Relaxed structures: CdB2GeO6

In CdB2GeO6, every Cd atom was replaced by Cu, Zn or Hg. Each began in the structure of CdB2GeO6, and the atoms and the lattice relaxed within its symmetry.

CdB2GeO6 (R-3), relaxed in PBEsol (Quantum ESPRESSO):
{"group": "R-3", "cell": {"a": 4.709, "c": 15.199}, "sites": [["B", "6c", 0, 0, 0.2359], ["Cd", "3a", 0, 0, 0], ["Ge", "3b", 0, 0, 0.5], ["O", "18f", 0.0218, 0.3965, 0.906]]}

CuB2GeO6 (R-3), spin-polarized, unstable to distortion according to a learned potential, relaxed in PBEsol (Quantum ESPRESSO):
{"group": "R-3", "cell": {"a": 4.586, "c": 14.299}, "sites": [["B", "6c", 0, 0, 0.2432], ["Cu", "3a", 0, 0, 0], ["Ge", "3b", 0, 0, 0.5], ["O", "18f", 0.0205, 0.3107, 0.2448]]}

ZnB2GeO6 (R-3), relaxed in PBEsol (Quantum ESPRESSO):
{"group": "R-3", "cell": {"a": 4.598, "c": 14.362}, "sites": [["B", "6c", 0, 0, 0.2422], ["Ge", "3b", 0, 0, 0.5], ["O", "18f", 0.0223, 0.3108, 0.2442], ["Zn", "3a", 0, 0, 0]]}

HgB2GeO6 (R-3), relaxed in PBEsol (Quantum ESPRESSO):
{"group": "R-3", "cell": {"a": 4.744, "c": 15.5}, "sites": [["B", "6c", 0, 0, 0.2342], ["Ge", "3b", 0, 0, 0.5], ["Hg", "3a", 0, 0, 0], ["O", "18f", 0.0217, 0.4026, 0.9043]]}

CuB2GeO6 (R-3), held on the lattice of CdB2GeO6, spin-polarized, relaxed in r2SCAN (VASP):
{"group": "R-3", "cell": {"a": 4.706, "c": 15.238}, "sites": [["B", "6c", 0, 0, 0.2398], ["Cu", "3a", 0, 0, 0], ["Ge", "3b", 0, 0, 0.5], ["O", "18f", 0.024, 0.3862, 0.9083]]}

CuB2GeO6 (R-3), held on the lattice of CdB2GeO6, spin-polarized, relaxed in PBEsol (Quantum ESPRESSO):
{"group": "R-3", "cell": {"a": 4.709, "c": 15.199}, "sites": [["B", "6c", 0, 0, 0.24], ["Cu", "3a", 0, 0, 0], ["Ge", "3b", 0, 0, 0.5], ["O", "18f", 0.0248, 0.6402, 0.9088]]}
